Relaxed structures: ZrOS

Biaxial strain was applied to ZrOS in the (001) plane. Positive strain is tensile. Indices refer to the conventional cell of the ordered crystal (P4/nmm). The atoms and the rest of the lattice relaxed, so that the only stress is the imposed one.

ZrOS (P4/nmm), -1% biaxial strain in the (001) plane, relaxed in PBE (VASP):
{"group": "P4/nmm", "origin": 2, "cell": {"a": 3.575, "c": 6.443}, "sites": [["O", "2a", 0.25, 0.75, 0], ["S", "2c", 0.25, 0.25, 0.3729], ["Zr", "2c", 0.25, 0.25, 0.8033]]}

ZrOS (P4/nmm), +1% biaxial strain in the (001) plane, relaxed in PBE (VASP):
{"group": "P4/nmm", "origin": 2, "cell": {"a": 3.647, "c": 6.344}, "sites": [["O", "2a", 0.25, 0.75, 0], ["S", "2c", 0.25, 0.25, 0.3731], ["Zr", "2c", 0.25, 0.25, 0.8038]]}

ZrOS (P4/nmm), +2% biaxial strain in the (001) plane, relaxed in PBE (VASP):
{"group": "P4/nmm", "origin": 2, "cell": {"a": 3.683, "c": 6.296}, "sites": [["O", "2a", 0.25, 0.75, 0], ["S", "2c", 0.25, 0.25, 0.373], ["Zr", "2c", 0.25, 0.25, 0.8042]]}

ZrOS (P4/nmm), +2% biaxial strain in the (001) plane, other dimensions held, relaxed in PBE (VASP):
{"group": "P4/nmm", "origin": 2, "cell": {"a": 3.683, "c": 6.392}, "sites": [["O", "2a", 0.25, 0.75, 0], ["S", "2c", 0.25, 0.25, 0.3727], ["Zr", "2c", 0.25, 0.25, 0.8051]]}
